Relaxed structures: NbWS2Se2

Sheets with different numbers of (100) layers were taken from layered NbWS2Se2, stacked as in the bulk. Indices refer to the conventional cell of the ordered crystal (Cm). On the hexagonal axes of the simpler crystal in which Nb and W aren't told apart, (100) is of the type {0001}. Each sheet stands free in vacuum, and its atoms and in-plane lattice relaxed.

A sheet of NbWS2Se2 (Cm), 2 layers, relaxed in PBE+D3(BJ):
12
Lattice="3.3007 0 0 0 5.7263 0 0 0 22.2948" pbc="T T F"
S 0 1.873 6.477
S 1.65 4.799 6.528
W 0 0.031 8.028
Nb 1.65 2.818 8.012
Se 1.65 4.783 9.711
Se 0 1.886 9.76
S 1.65 2.84 12.537
S 0 0.03 12.582
W 1.65 0.992 14.069
Nb 0 3.787 14.068
Se 0 0.026 15.765
Se 1.65 2.845 15.818

A sheet of NbWS2Se2 (Cm), 3 layers, relaxed in PBE+D3(BJ):
18
Lattice="3.2984 0 0 0 5.7228 0 0 0 28.3222" pbc="T T F"
S 0 1.869 6.471
S 1.649 4.792 6.524
W 0 0.03 8.025
Nb 1.649 2.812 8.01
Se 1.649 4.777 9.707
Se 0 1.882 9.758
S 1.649 2.833 12.524
S 0 0.027 12.57
W 1.649 0.985 14.061
Nb 0 3.781 14.055
Se 0 0.018 15.751
Se 1.649 2.841 15.799
S 1.649 0.983 18.612
S 0 3.792 18.565
W 0 1.946 20.099
Nb 1.649 4.736 20.099
Se 1.649 0.979 21.795
Se 0 3.797 21.851

A sheet of NbWS2Se2 (Cm), 4 layers, relaxed in PBE+D3(BJ):
24
Lattice="3.2973 0 0 0 5.721 0 0 0 34.3495" pbc="T T F"
S 0 1.868 6.464
S 1.649 4.79 6.518
W 0 0.03 8.019
Nb 1.649 2.81 8.004
Se 1.649 4.775 9.701
Se 0 1.881 9.753
S 1.649 2.831 12.518
S 0 0.026 12.566
W 1.649 0.984 14.057
Nb 0 3.778 14.051
Se 0 0.017 15.747
Se 1.649 2.839 15.795
S 1.649 0.979 18.602
S 0 3.785 18.553
W 0 1.939 20.091
Nb 1.649 4.73 20.086
Se 1.649 0.97 21.782
Se 0 3.792 21.832
S 0 1.933 24.646
S 1.649 4.743 24.598
W 1.649 2.897 26.133
Nb 0 5.686 26.133
Se 0 1.93 27.829
Se 1.649 4.747 27.886
